Relaxed structures: HfNb2Si2

Films of HfNb2Si2 with (100) faces were cut to different thicknesses. Each has the bulk's composition, and bare surfaces. Indices refer to the conventional cell of the ordered crystal (P4/mbm). The in-plane lattice was held at the bulk's, and all atoms relaxed.

HfNb2Si2 (P4/mbm), relaxed in PBEsol:
{"group": "P4/mbm", "cell": {"a": 6.823, "c": 3.463}, "sites": [["Hf", "2a", 0, 0, 0], ["Nb", "4h", 0.171, 0.671, 0.5], ["Si", "4g", 0.1254, 0.3746, 0]]}

HfNb2Si2 (P4/mbm), relaxed in r2SCAN+SOC:
{"group": "P4/mbm", "cell": {"a": 6.849, "c": 3.493}, "sites": [["Hf", "2a", 0, 0, 0], ["Nb", "4h", 0.1712, 0.6712, 0.5], ["Si", "4g", 0.1248, 0.3752, 0]]}

The (100) surface of HfNb2Si2 (P4/mbm), 3.4 Å film, relaxed in r2SCAN:
5
Lattice="6.8517 0 0 0 3.4934 0 0 0 15.3342" pbc="T T F"
Si 2.686 0 6.663
Nb 4.622 1.747 6.804
Hf 0 0 7.667
Nb 2.229 1.747 8.53
Si 4.165 0 8.671

The (100) surface of HfNb2Si2 (P4/mbm), 3.4 Å film, relaxed in PBEsol:
5
Lattice="6.8231 0 0 0 3.4632 0 0 0 15.3342" pbc="T T F"
Si 2.693 0 6.63
Nb 4.624 1.732 6.848
Hf 0 0 7.667
Nb 2.199 1.732 8.487
Si 4.13 0 8.704

The (100) surface of HfNb2Si2 (P4/mbm), 3.4 Å film, relaxed in r2SCAN+SOC:
5
Lattice="6.8491 0 0 0 3.4934 0 0 0 15.3342" pbc="T T F"
Si 2.683 0 6.664
Nb 4.62 1.747 6.802
Hf 0 0 7.667
Nb 2.229 1.747 8.532
Si 4.166 0 8.67

The (100) surface of HfNb2Si2 (P4/mbm), 6.8 Å film, relaxed in r2SCAN:
10
Lattice="6.8517 0 0 0 3.4934 0 0 0 18.7456" pbc="T T F"
Nb 4.566 1.747 6.726
Si 2.617 0 6.809
Hf 6.816 0 7.562
Si 4.264 0 8.597
Nb 2.292 1.747 8.893
Nb 5.718 1.747 9.853
Si 0.838 0 10.148
Hf 3.39 0 11.184
Si 6.043 0 11.937
Nb 1.141 1.747 12.02

The (100) surface of HfNb2Si2 (P4/mbm), 6.8 Å film, relaxed in PBEsol:
10
Lattice="6.8231 0 0 0 3.4632 0 0 0 18.7456" pbc="T T F"
Nb 4.56 1.732 6.746
Si 2.604 0 6.798
Hf 6.784 0 7.574
Si 4.244 0 8.606
Nb 2.278 1.732 8.884
Nb 5.689 1.732 9.861
Si 0.832 0 10.14
Hf 3.372 0 11.172
Si 6.015 0 11.948
Nb 1.149 1.732 11.999

The (100) surface of HfNb2Si2 (P4/mbm), 6.8 Å film, relaxed in r2SCAN+SOC:
10
Lattice="6.8491 0 0 0 3.4934 0 0 0 18.7456" pbc="T T F"
Nb 4.566 1.747 6.724
Si 2.613 0 6.809
Hf 6.813 0 7.564
Si 4.263 0 8.595
Nb 2.292 1.747 8.893
Nb 5.717 1.747 9.852
Si 0.838 0 10.151
Hf 3.389 0 11.182
Si 6.038 0 11.937
Nb 1.141 1.747 12.021

The (100) surface of HfNb2Si2 (P4/mbm), 10.2 Å film, relaxed in r2SCAN:
15
Lattice="6.8517 0 0 0 3.4934 0 0 0 22.1571" pbc="T T F"
Nb 4.626 1.747 6.694
Si 2.63 0 6.772
Hf 0.005 0 7.573
Si 4.297 0 8.532
Nb 2.296 1.747 8.878
Nb 5.696 1.747 9.915
Si 0.839 0 10.194
Hf 3.426 0 11.079
Si 6.013 0 11.963
Nb 1.155 1.747 12.242
Nb 4.555 1.747 13.279
Si 2.554 0 13.625
Hf 6.847 0 14.584
Si 4.222 0 15.385
Nb 2.225 1.747 15.463

The (100) surface of HfNb2Si2 (P4/mbm), 10.2 Å film, relaxed in PBEsol:
15
Lattice="6.8231 0 0 0 3.4632 0 0 0 22.1571" pbc="T T F"
Nb 4.627 1.732 6.719
Si 2.623 0 6.772
Hf 0.01 0 7.593
Si 4.283 0 8.548
Nb 2.287 1.732 8.883
Nb 5.674 1.732 9.922
Si 0.84 0 10.193
Hf 3.412 0 11.079
Si 5.983 0 11.964
Nb 1.149 1.732 12.235
Nb 4.536 1.732 13.275
Si 2.54 0 13.61
Hf 6.814 0 14.564
Si 4.2 0 15.385
Nb 2.196 1.732 15.438

The (100) surface of HfNb2Si2 (P4/mbm), 10.2 Å film, relaxed in r2SCAN+SOC:
15
Lattice="6.8491 0 0 0 3.4934 0 0 0 22.1571" pbc="T T F"
Nb 4.624 1.747 6.694
Si 2.626 0 6.773
Hf 0.004 0 7.575
Si 4.295 0 8.532
Nb 2.295 1.747 8.879
Nb 5.694 1.747 9.915
Si 0.839 0 10.195
Hf 3.425 0 11.079
Si 6.01 0 11.962
Nb 1.155 1.747 12.242
Nb 4.554 1.747 13.278
Si 2.554 0 13.625
Hf 6.845 0 14.582
Si 4.223 0 15.384
Nb 2.226 1.747 15.463

The (100) surface of HfNb2Si2 (P4/mbm), 13.6 Å film, relaxed in r2SCAN:
20
Lattice="6.8517 0 0 0 3.4934 0 0 0 25.5686" pbc="T T F"
Nb 4.611 1.747 6.69
Si 2.607 0 6.769
Hf 6.84 0 7.56
Si 4.28 0 8.522
Nb 2.287 1.747 8.879
Nb 5.678 1.747 9.901
Si 0.827 0 10.179
Hf 3.411 0 11.076
Si 5.988 0 11.92
Nb 1.155 1.747 12.236
Nb 4.581 1.747 13.333
Si 2.563 0 13.648
Hf 6.837 0 14.492
Si 4.253 0 15.389
Nb 2.252 1.747 15.668
Nb 5.713 1.747 16.689
Si 0.854 0 17.047
Hf 3.414 0 18.009
Si 6.032 0 18.799
Nb 1.185 1.747 18.879

The (100) surface of HfNb2Si2 (P4/mbm), 13.6 Å film, relaxed in PBEsol:
20
Lattice="6.8231 0 0 0 3.4632 0 0 0 25.5686" pbc="T T F"
Nb 4.607 1.732 6.722
Si 2.597 0 6.779
Hf 6.811 0 7.587
Si 4.263 0 8.546
Nb 2.276 1.732 8.893
Nb 5.654 1.732 9.914
Si 0.825 0 10.188
Hf 3.393 0 11.084
Si 5.956 0 11.929
Nb 1.145 1.732 12.239
Nb 4.557 1.732 13.33
Si 2.544 0 13.64
Hf 6.804 0 14.485
Si 4.236 0 15.381
Nb 2.242 1.732 15.655
Nb 5.687 1.732 16.675
Si 0.851 0 17.022
Hf 3.4 0 17.981
Si 6.009 0 18.79
Nb 1.196 1.732 18.847

The (100) surface of HfNb2Si2 (P4/mbm), 13.6 Å film, relaxed in r2SCAN+SOC:
20
Lattice="6.8491 0 0 0 3.4934 0 0 0 25.5686" pbc="T T F"
Nb 4.608 1.747 6.691
Si 2.603 0 6.771
Hf 6.837 0 7.563
Si 4.278 0 8.523
Nb 2.286 1.747 8.881
Nb 5.676 1.747 9.902
Si 0.828 0 10.181
Hf 3.41 0 11.077
Si 5.986 0 11.92
Nb 1.155 1.747 12.236
Nb 4.58 1.747 13.332
Si 2.562 0 13.648
Hf 6.835 0 14.491
Si 4.253 0 15.388
Nb 2.252 1.747 15.667
Nb 5.711 1.747 16.688
Si 0.854 0 17.045
Hf 3.413 0 18.006
Si 6.028 0 18.798
Nb 1.184 1.747 18.878
